Crystal record: SbVTe4 (Pmn21)

The starting structure is that of WTe2 (Pmn2_1), with W replaced by equal parts of Sb and V in one ordered arrangement.

Structure relaxed by PBEsol in the program GPAW. Relaxed separately: the machine-learned potential PET-OMAD-S.

Computing times, on virtual CPUs of a shared server
Method | k-points | One run
PBEsol (GPAW) | 9×5×2 | 2.8 min on 6 CPUs
PET-OMAD-S | n/a | under 1 s on 1 CPU
One run is the wall time to compute the 12-atom cell from scratch, at fixed geometry with those k-points, plus any analysis of its bands, orbitals and charges, which differs between methods.

The density of states is a broadened average over interpolated bands, and can be 20% or more from the value at the Fermi level itself.

Orthorhombic, Pmn21 (No. 31), with a = 3.577 Å, b = 6.297 Å, c = 14.192 Å
V 2a (0, 0.179, 0.0168)
Sb 2a (0, 0.469, 0.4960)
Te 2a (0, 0.029, 0.4075), 2a (0, 0.367, 0.8378), 2a (0, 0.790, 0.6647), 2a (0, 0.819, 0.1225)

At 0 K, PET-OMAD-S finds a vibration that is very soft or unstable.

Formation energy (eV/atom): PBEsol gives −0.066, PET-OMAD-S gives −0.055
Volume per atom (Å³): PBEsol gives 26.64, PET-OMAD-S gives 26.89
Bulk modulus (GPa): PET-OMAD-S gives 26
Density of states within 0.4 eV of E_F (states/eV per atom): PBEsol gives 0.70

It has no band gap in PBEsol, and the states at the Fermi level are mainly V d and Te p.